SrCd3Ga (I4mm)

This crystal was built from SrZn3Ga (I4mm) by replacing Zn by Cd.

r2SCAN: meta-GGA DFT, gave the structure
HSE12: hybrid DFT, relaxed for itself
PBEsol: plane-wave DFT, relaxed for itself
MACE-MPA-0: machine-learned potential, relaxed for itself

Computing times, on virtual CPUs of a shared Intel Xeon server
Method | k-points | One run
r2SCAN | 8×8×8 | 6.1 min on 2 CPUs
PBEsol | 8×8×8 | 2 min on 1 CPU
r2SCAN+D3(BJ) | 8×8×8 | 3.1 min on 1 CPU
HSE12 | 7×7×7 | 2.5 min on 8 CPUs
MACE-MPA-0 | n/a | 1.5 s on 1 CPU
One run is the wall time to compute the 5-atom cell from scratch, at fixed geometry with those k-points, plus any analysis of its bands, orbitals and charges, which differs between methods.

HSE12 tends to make a metal's bands too wide and its moments too large, so a GGA is often nearer to measurement. HSE12 is a refit of the screened hybrid HSE06, with more exact exchange. The density of states is a broadened average over interpolated bands, and can be 20% or more from the value at the Fermi level itself.

Tetragonal, I4mm (No. 107), with a = 4.609 Å, c = 11.794 Å
Cd 2a (0, 0, 0.6080), 4b (0, 1/2, 0.2554)
Ga 2a (0, 0, 0.3833)
Sr 2a (0, 0, 0.9946)

Property | r2SCAN | HSE12 | PBEsol | MACE-MPA-0
Formation energy (eV/atom) | −0.335 | n/a | −0.302 | −0.295
Volume per atom (Å³) | 25.05 | 25.54 | 24.25 | 26.01
Bulk modulus (GPa) | n/a | n/a | n/a | 37
Density of states at E_F (states/eV per atom) | 0.43 | 0.36 | 0.45 | n/a
Highest phonon at Γ (cm⁻¹) | 178 | n/a | 184 | 150

It has no band gap in r2SCAN, and the states at the Fermi level are mainly Ga p and Cd p. It has none in HSE12 either.

At 0 K, r2SCAN finds no imaginary vibration at the zone centre.